Monoclinic Mg3Zn5Te8 from first principles

Mg3Zn5Te8 was derived from CdSe (P63mc) by replacing Se by Te, then replacing Cd by Mg, then replacing 62.5% of the Mg by Zn in an ordered pattern.

Method
Our DFT code relaxed the cell in PBE, with our DFT code's soft PAW datasets, plane waves to 420 eV, Gaussian smearing of 0.02 eV. That geometry also served for the hybrid HSE06@PBE (GPAW). A copy was also relaxed with the machine-learned potential PET-MAD-S 1.6.

Computing times, on virtual CPUs of a shared Intel Xeon (Granite Rapids) server
Method | k-points | One run
PBE (our DFT code) | 4×3×3 | 3 min on 2 CPUs
r2SCAN+D3(BJ)-ATM (our DFT code) | 4×3×3 | 1.7 min on 2 CPUs
HSE06@PBE (GPAW) | 2×2×2 | not given
PET-MAD-S 1.6 | n/a | under 1 s on 1 CPU
One run is the wall time to compute the 16-atom cell from scratch, at fixed geometry with those k-points, plus any analysis of its bands, orbitals and charges, which differs between methods.

Spin-orbit coupling is left out of the properties listed below, though the crystal holds Te.

Structure
The crystal is monoclinic, Cm (No. 8), with a = 15.457 Å, b = 8.892 Å, c = 7.305 Å, β = 90.0°. Its sites are Te 4b (0.4220, 0.251, 0.133), 2a (0.6622, 0, 0.130), 2a (0.1617, 0, 0.113), 4b (0.0810, 0.258, 0.631), 2a (0.8325, 0, 0.612), 2a (0.3378, 0, 0.615); Zn 4b (0.4185, 0.250, 1/2), 2a (0.6645, 0, 0.499), 4b (0.0825, 0.253, 0.000); Mg 2a (0.1651, 0, 0.498), 2a (0.8332, 0, 0.998), 2a (0.3348, 0, 0.999).

Properties
Property | Method and value
Band gap (eV) | PBE gives 1.38, HSE06@PBE gives 2.16
Formation energy (eV/atom) | PBE gives −0.603, PET-MAD-S 1.6 gives −0.761
Volume per atom (Å³) | PBE gives 31.37, PET-MAD-S 1.6 gives 30.40
Bulk modulus (GPa) | PET-MAD-S 1.6 gives 42

In PBE the gap is direct in this ordered cell; the valence edge is mainly Te p; the conduction edge is mainly Zn s and Te s. Local-orbital PBE+D3(BJ) in the program CP2K has no result, as it failed a test of convergence.

Stability
At 0 K, PET-MAD-S 1.6 finds no imaginary vibration at the zone centre. Its PBE energy of mixing from MgTe and ZnTe in the P63mc structure is +13 meV/atom.